Relaxed structures: CeZr

Biaxial strain was applied to CeZr in the (0001) plane. Positive strain is tensile. Indices refer to the conventional cell of the ordered crystal (R-3m). On the cubic axes of the simpler crystal in which Ce and Zr aren't told apart, (0001) is of the type {111}. The atoms and the rest of the lattice relaxed, so that the only stress is the imposed one.

CeZr (R-3m), unstable to distortion according to a learned potential, relaxed in PBE (VASP):
{"group": "R-3m", "cell": {"a": 3.275, "c": 16.428}, "sites": [["Ce", "3a", 0, 0, 0], ["Zr", "3b", 0, 0, 0.5]]}

CeZr (R-3m), +0.5% biaxial strain in the (0001) plane, relaxed in PBEsol (GPAW):
{"group": "R-3m", "cell": {"a": 3.223, "c": 16.043}, "sites": [["Ce", "3a", 0, 0, 0], ["Zr", "3b", 0, 0, 0.5]]}

CeZr (R-3m), +0.5% biaxial strain in the (0001) plane, relaxed in PBE (VASP):
{"group": "R-3m", "cell": {"a": 3.291, "c": 16.371}, "sites": [["Ce", "3a", 0, 0, 0], ["Zr", "3b", 0, 0, 0.5]]}

CeZr (R-3m), +1% biaxial strain in the (0001) plane, relaxed in PBEsol (GPAW):
{"group": "R-3m", "cell": {"a": 3.239, "c": 15.984}, "sites": [["Ce", "3a", 0, 0, 0], ["Zr", "3b", 0, 0, 0.5]]}

CeZr (R-3m), +1% biaxial strain in the (0001) plane, relaxed in PBE (VASP):
{"group": "R-3m", "cell": {"a": 3.308, "c": 16.318}, "sites": [["Ce", "3a", 0, 0, 0], ["Zr", "3b", 0, 0, 0.5]]}

CeZr (R-3m), +1.5% biaxial strain in the (0001) plane, relaxed in PBEsol (GPAW):
{"group": "R-3m", "cell": {"a": 3.255, "c": 15.929}, "sites": [["Ce", "3a", 0, 0, 0], ["Zr", "3b", 0, 0, 0.5]]}

CeZr (R-3m), +1.5% biaxial strain in the (0001) plane, relaxed in PBE (VASP):
{"group": "R-3m", "cell": {"a": 3.324, "c": 16.267}, "sites": [["Ce", "3a", 0, 0, 0], ["Zr", "3b", 0, 0, 0.5]]}

CeZr (R-3m), +1.5% biaxial strain in the (0001) plane, other dimensions held, relaxed in PBEsol (GPAW):
{"group": "R-3m", "cell": {"a": 3.255, "c": 16.106}, "sites": [["Ce", "3a", 0, 0, 0], ["Zr", "3b", 0, 0, 0.5]]}

CeZr (R-3m), +1.5% biaxial strain in the (0001) plane, other dimensions held, relaxed in PBE (VASP):
{"group": "R-3m", "cell": {"a": 3.324, "c": 16.428}, "sites": [["Ce", "3a", 0, 0, 0], ["Zr", "3b", 0, 0, 0.5]]}
